Relaxed structures: PbSnSSe

In PbSnSSe, one Se atom in 6 (next to 2 Pb and 3 Sn) was replaced by P, As or Te. All runs used one cell of 24 atoms, in which the atoms and the lattice relaxed.

PbSnSSe (Cm), relaxed in rVV10 (our DFT code):
{"group": "Cm", "cell": {"a": 14.752, "b": 4.231, "c": 8.889, "beta": 126.14}, "sites": [["Pb", "2a", 0.1231, 0, 0.487], ["Pb", "2a", 0.379, 0.5, 0.9922], ["S", "2a", 0.1426, 0.5, 0.2847], ["S", "2a", 0.1474, 0.5, 0.792], ["Se", "2a", 0.3571, 0, 0.2476], ["Se", "2a", 0.3632, 0, 0.744], ["Sn", "2a", 0.1258, 0, 0.9723], ["Sn", "2a", 0.3618, 0.5, 0.4802]]}

PbSnSSe (Cm), relaxed in LDA (CP2K):
{"group": "Cm", "cell": {"a": 14.197, "b": 4.103, "c": 8.518, "beta": 126.54}, "sites": [["Pb", "2a", 0.1218, 0, 0.4822], ["Pb", "2a", 0.3784, 0.5, 0.9925], ["S", "2a", 0.1438, 0.5, 0.2827], ["S", "2a", 0.146, 0.5, 0.7896], ["Se", "2a", 0.3578, 0, 0.2502], ["Se", "2a", 0.3632, 0, 0.7458], ["Sn", "2a", 0.122, 0, 0.9708], ["Sn", "2a", 0.3671, 0.5, 0.4862]]}

P substituting for Se (next to 2 Pb and 3 Sn) in PbSnSSe (Cm), 1 in 6, relaxed in r2SCAN+rVV10 (our DFT code):
24
Lattice="-5.1448 0 7.0204 2.2502 -6.1492 6.8644 2.2502 6.1492 6.8644" pbc="T T T"
Sn -1.924 0 5.309
S 0.155 -4.113 6.935
S 0.085 0 6.904
S 0.155 4.113 6.935
Pb -4.598 0 8.445
Pb -0.822 -2.042 8.634
Pb -0.822 2.042 8.634
S -2.549 -4.093 10.406
S -2.574 0 10.351
S -2.549 4.093 10.406
Se 1.629 -4.073 10.621
P 1.661 0 10.589
Se 1.629 4.073 10.621
Sn -3.29 -2.039 11.964
Sn -3.29 2.039 11.964
Sn 0.556 -1.925 12.052
Sn 0.556 1.925 12.052
Se -0.914 -4.06 13.954
Se -0.903 0 13.993
Se -0.914 4.06 13.954
Pb -2.364 -2.013 15.478
Pb 1.45 0 15.539
Pb -2.364 2.013 15.478
Sn -1.168 0 18.834

P substituting for Se (next to 2 Pb and 3 Sn) in PbSnSSe (Cm), 1 in 6, relaxed in rVV10 (our DFT code):
24
Lattice="-5.2162 0 7.1494 2.2838 -6.2663 6.9922 2.2838 6.2663 6.9922" pbc="T T T"
Sn -1.938 0 5.411
S 0.128 0 7.025
S 0.196 -4.194 7.06
S 0.196 4.194 7.06
Pb -4.639 0 8.681
Pb -0.847 -2.083 8.777
Pb -0.847 2.083 8.777
S -2.53 -4.168 10.605
S -2.552 0 10.557
S -2.53 4.168 10.605
Se 1.626 -4.151 10.768
P 1.651 0 10.754
Se 1.626 4.151 10.768
Sn -3.359 -2.08 12.204
Sn -3.359 2.08 12.204
Sn 0.568 -1.96 12.29
Sn 0.568 1.96 12.29
Se -0.964 -4.137 14.181
Se -0.956 0 14.219
Se -0.964 4.137 14.181
Pb -2.373 -2.058 15.815
Pb 1.447 0 15.814
Pb -2.373 2.058 15.815
Sn -1.207 0 19.195

P substituting for Se (next to 2 Pb and 3 Sn) in PbSnSSe (Cm), 1 in 6, relaxed in LDA (CP2K):
24
Lattice="-4.9524 0 6.864 2.188 -6.0766 6.7276 2.188 6.0766 6.7276" pbc="T T T"
Sn -1.889 0 5.175
S 0.206 -4.063 6.747
S 0.152 0 6.725
S 0.206 4.063 6.747
Pb -4.397 0 8.341
Pb -0.764 -2.013 8.431
Pb -0.764 2.013 8.431
S -2.386 0 10.141
S -2.36 -4.048 10.198
S -2.36 4.048 10.198
P 1.574 0 10.333
Se 1.56 -4.029 10.358
Se 1.56 4.029 10.358
Sn -3.16 -2.02 11.773
Sn 0.494 -1.91 11.795
Sn 0.494 1.91 11.795
Sn -3.16 2.02 11.773
Se -0.887 -4.008 13.642
Se -0.887 4.008 13.642
Se -0.88 0 13.679
Pb -2.23 -1.985 15.231
Pb 1.446 0 15.191
Pb -2.23 1.985 15.231
Sn -1.112 0 18.487

As substituting for Se (next to 2 Pb and 3 Sn) in PbSnSSe (Cm), 1 in 6, relaxed in r2SCAN+rVV10 (our DFT code):
24
Lattice="-5.1621 0 7.0567 2.2409 -6.1616 6.8879 2.2409 6.1616 6.8879" pbc="T T T"
Sn -1.909 0 5.322
S 0.081 0 6.933
S 0.139 -4.116 6.973
S 0.139 4.116 6.973
Pb -4.619 0 8.495
Pb -0.819 -2.034 8.673
Pb -0.819 2.034 8.673
S -2.602 0 10.397
S -2.561 -4.094 10.452
S -2.561 4.094 10.452
As 1.556 0 10.553
Se 1.614 -4.088 10.671
Se 1.614 4.088 10.671
Sn -3.303 -2.043 12.01
Sn -3.303 2.043 12.01
Sn 0.502 -1.988 12.145
Sn 0.502 1.988 12.145
Se -0.936 -4.094 14.007
Se -0.936 4.094 14.007
Se -0.932 0 14.068
Pb -2.368 -2.04 15.524
Pb -2.368 2.04 15.524
Pb 1.431 0 15.592
Sn -1.196 0 18.888

As substituting for Se (next to 2 Pb and 3 Sn) in PbSnSSe (Cm), 1 in 6, relaxed in rVV10 (our DFT code):
24
Lattice="-5.2277 0 7.1775 2.2839 -6.2793 7.0164 2.2839 6.2793 7.0164" pbc="T T T"
Sn -1.911 0 5.419
S 0.134 0 7.044
S 0.196 -4.196 7.091
S 0.196 4.196 7.091
Pb -4.654 0 8.744
Pb -0.832 -2.071 8.812
Pb -0.832 2.071 8.812
S -2.521 -4.17 10.647
S -2.562 0 10.599
S -2.521 4.17 10.647
As 1.512 0 10.69
Se 1.63 -4.166 10.81
Se 1.63 4.166 10.81
Sn -3.365 -2.084 12.246
Sn -3.365 2.084 12.246
Sn 0.519 -2.037 12.399
Sn 0.519 2.037 12.399
Se -0.977 -4.181 14.223
Se -0.977 4.181 14.223
Se -0.956 0 14.284
Pb -2.342 -2.085 15.864
Pb 1.454 0 15.861
Pb -2.342 2.085 15.864
Sn -1.233 0 19.233

As substituting for Se (next to 2 Pb and 3 Sn) in PbSnSSe (Cm), 1 in 6, relaxed in LDA (CP2K):
24
Lattice="-4.9582 0 6.8863 2.1892 -6.091 6.7484 2.1892 6.091 6.7484" pbc="T T T"
Sn -1.86 0 5.182
S 0.16 0 6.74
S 0.205 -4.067 6.768
S 0.205 4.067 6.768
Pb -4.41 0 8.396
Pb -0.75 -2.001 8.461
Pb -0.75 2.001 8.461
S -2.345 -4.056 10.233
S -2.392 0 10.17
S -2.345 4.056 10.233
As 1.447 0 10.264
Se 1.572 -4.044 10.395
Se 1.572 4.044 10.395
Sn -3.151 -2.027 11.809
Sn -3.151 2.027 11.809
Sn 0.454 -1.977 11.885
Sn 0.454 1.977 11.885
Se -0.894 -4.052 13.678
Se -0.873 0 13.737
Se -0.894 4.052 13.678
Pb 1.456 0 15.233
Pb -2.196 -2.011 15.275
Pb -2.196 2.011 15.275
Sn -1.148 0 18.521

Te substituting for Se (next to 2 Pb and 3 Sn) in PbSnSSe (Cm), 1 in 6, relaxed in r2SCAN+rVV10 (our DFT code):
24
Lattice="-5.2162 0 7.2006 2.1924 -6.2506 6.9762 2.1924 6.2506 6.9762" pbc="T T T"
Sn -1.883 0 5.346
S 0.03 0 7.03
S 0.009 -4.149 7.076
S 0.009 4.149 7.076
Pb -0.85 -2.071 8.767
Pb -4.673 0 8.799
Pb -0.85 2.071 8.767
S -2.615 -4.141 10.586
S -2.664 0 10.643
S -2.615 4.141 10.586
Se 1.54 -4.167 10.833
Te 1.485 0 10.76
Se 1.54 4.167 10.833
Sn -3.38 -2.084 12.186
Sn -3.38 2.084 12.186
Sn 0.243 -2.184 12.412
Sn 0.243 2.184 12.412
Se -1.069 -4.224 14.301
Se -1.084 0 14.283
Se -1.069 4.224 14.301
Pb -2.444 -2.109 15.706
Pb 1.326 0 15.719
Pb -2.444 2.109 15.706
Sn -1.031 0 19.122

Te substituting for Se (next to 2 Pb and 3 Sn) in PbSnSSe (Cm), 1 in 6, relaxed in rVV10 (our DFT code):
24
Lattice="-5.2788 0 7.2989 2.2415 -6.3717 7.0879 2.2415 6.3717 7.0879" pbc="T T T"
Sn -1.893 0 5.434
S 0.094 0 7.123
S 0.081 -4.23 7.18
S 0.081 4.23 7.18
Pb -0.863 -2.109 8.882
Pb -0.863 2.109 8.882
Pb -4.712 0 8.983
S -2.58 -4.229 10.763
S -2.635 0 10.81
S -2.58 4.229 10.763
Se 1.565 -4.238 10.942
Te 1.479 0 10.87
Se 1.565 4.238 10.942
Sn -3.448 -2.119 12.386
Sn -3.448 2.119 12.386
Sn 0.286 -2.221 12.628
Sn 0.286 2.221 12.628
Se -1.085 -4.314 14.477
Se -1.091 0 14.466
Se -1.085 4.314 14.477
Pb -2.414 -2.162 16
Pb 1.364 0 15.956
Pb -2.414 2.162 16
Sn -1.075 0 19.436

Te substituting for Se (next to 2 Pb and 3 Sn) in PbSnSSe (Cm), 1 in 6, relaxed in LDA (CP2K):
24
Lattice="-5.0157 0 7.0196 2.1495 -6.1831 6.8309 2.1495 6.1831 6.8309" pbc="T T T"
Sn -1.841 0 5.204
S 0.111 0 6.829
S 0.091 -4.107 6.88
S 0.091 4.107 6.88
Pb -0.777 -2.054 8.534
Pb -0.777 2.054 8.534
Pb -4.469 0 8.664
S -2.418 -4.096 10.358
S -2.47 0 10.413
S -2.418 4.096 10.358
Se 1.49 -4.114 10.549
Te 1.427 0 10.485
Se 1.49 4.114 10.549
Sn -3.242 -2.056 11.967
Sn -3.242 2.056 11.967
Sn 0.239 -2.154 12.135
Sn 0.239 2.154 12.135
Se -1.021 0 13.942
Se -1.014 -4.188 13.955
Se -1.014 4.188 13.955
Pb -2.269 -2.098 15.418
Pb 1.359 0 15.352
Pb -2.269 2.098 15.418
Sn -0.942 0 18.756
